Relaxed structures: MoWSi4

One point defect at a time was put into MoWSi4: Si vacancy (next to 3 Mo, 5 Si and 2 W); Mo vacancy; Mo-on-W antisite. The perfect cell has 36 atoms. Its lattice was held, and the atoms relaxed.

A neutral Si vacancy (next to 3 Mo, 5 Si and 2 W) in MoWSi4 (Cmmm), 36-atom cell, relaxed in PBEsol (VASP):
{"group": "Amm2", "cell": {"a": 9.048, "b": 13.566, "c": 7.822}, "sites": [["Mo", "2a", 0, 0, 0.6799], ["Mo", "2b", 0.5, 0, 0.666], ["Mo", "4d", 0, 0.1718, 0.163], ["Mo", "4e", 0.5, 0.1672, 0.1664], ["Si", "2a", 0, 0, 0.0169], ["Si", "2b", 0.5, 0, 0.001], ["Si", "2b", 0.5, 0, 0.3355], ["Si", "4c", 0.2329, 0, 0.4958], ["Si", "4c", 0.2498, 0, 0.8333], ["Si", "4d", 0, 0.1591, 0.4966], ["Si", "4d", 0, 0.1665, 0.8349], ["Si", "4e", 0.5, 0.1658, 0.5], ["Si", "4e", 0.5, 0.1665, 0.8327], ["Si", "8f", 0.2452, 0.1638, 0.3314], ["Si", "8f", 0.2488, 0.167, 0.0006], ["W", "4c", 0.2559, 0, 0.1644], ["W", "8f", 0.2517, 0.1671, 0.6667]]}

A neutral Mo vacancy in MoWSi4 (Cmmm), 36-atom cell, relaxed in PBEsol (VASP):
{"group": "Cmmm", "cell": {"a": 7.822, "b": 13.566, "c": 9.048}, "sites": [["Mo", "2d", 0, 0, 0.5], ["Mo", "4i", 0, 0.3346, 0], ["Mo", "4j", 0, 0.3315, 0.5], ["Si", "4g", 0.1623, 0.5, 0], ["Si", "4h", 0.1667, 0.5, 0.5], ["Si", "8o", 0.1601, 0, 0.2428], ["Si", "8p", 0.1616, 0.1643, 0], ["Si", "8q", 0.1661, 0.1654, 0.5], ["Si", "16r", 0.1661, 0.3333, 0.2498], ["W", "4l", 0, 0.5, 0.2508], ["W", "8n", 0, 0.1665, 0.2493]]}

A neutral Mo-on-W antisite in MoWSi4 (Cmmm), 36-atom cell, relaxed in PBEsol (VASP):
{"group": "Cmmm", "cell": {"a": 7.822, "b": 13.566, "c": 9.048}, "sites": [["Mo", "2d", 0, 0, 0.5], ["Mo", "4l", 0, 0.5, 0.25], ["Mo", "8n", 0, 0.1666, 0.2502], ["Si", "4g", 0.1651, 0.5, 0], ["Si", "4h", 0.165, 0.5, 0.5], ["Si", "8o", 0.165, 0, 0.2504], ["Si", "8p", 0.165, 0.1666, 0], ["Si", "8q", 0.1648, 0.1665, 0.5], ["Si", "16r", 0.1652, 0.3333, 0.2501], ["W", "2a", 0, 0, 0], ["W", "4i", 0, 0.3333, 0], ["W", "4j", 0, 0.3335, 0.5]]}
